AlGaTe2 (P4/nmm)

This crystal was modelled from GaTe (Fm-3m) by making a 2 + 2 superlattice of Ga and Al (001) planes.

Structure relaxed by r2SCAN in our DFT code. Relaxed separately: PBEsol (our DFT code) and the machine-learned potential SevenNet-0.

Computing times, on virtual CPUs of a shared AMD EPYC server
Method | k-points | One run
r2SCAN (our DFT code) | 10×10×4 | 88 s on 1 CPU
r2SCAN (GPAW) | 10×10×4 | not given
PBEsol (our DFT code) | 10×10×4 | 51 s on 1 CPU
MN15-L (VASP) | 10×10×4 | not given
HSE06 (our DFT code) | 10×10×4 | 62 s on 12 CPUs
SevenNet-0 | n/a | under 1 s on 1 CPU
One run is the wall time to compute the 8-atom cell from scratch, at fixed geometry with those k-points, plus any analysis of its bands, orbitals and charges, which differs between methods.

The density of states is a broadened average over interpolated bands, and can be 20% or more from the value at the Fermi level itself.

Tetragonal, P4/nmm (No. 129, origin choice 1), with a = 4.140 Å, c = 11.717 Å
Al 2c (0, 1/2, 0.1278)
Ga 2c (1/2, 0, 0.3767)
Te 2c (1/2, 0, 0.1206), 2c (0, 1/2, 0.3706)

Property | r2SCAN | PBEsol | SevenNet-0
Formation energy (eV/atom) | −0.236 | −0.237 | −0.226
Volume per atom (Å³) | 25.11 | 24.37 | 27.49
Bulk modulus (GPa) | n/a | 57 | n/a
Density of states within 0.4 eV of E_F (states/eV per atom) | 0.40 | 0.41 | n/a
Shear modulus (GPa) | n/a | 25 | n/a
Debye temperature from elasticity (K) | n/a | 235 | n/a

It has no band gap in r2SCAN. It has none in HSE06 either.

At 0 K, PBEsol finds no imaginary vibration at the zone centre, though SevenNet-0 finds it unstable, with imaginary vibration at the zone centre (down to 62i cm⁻¹).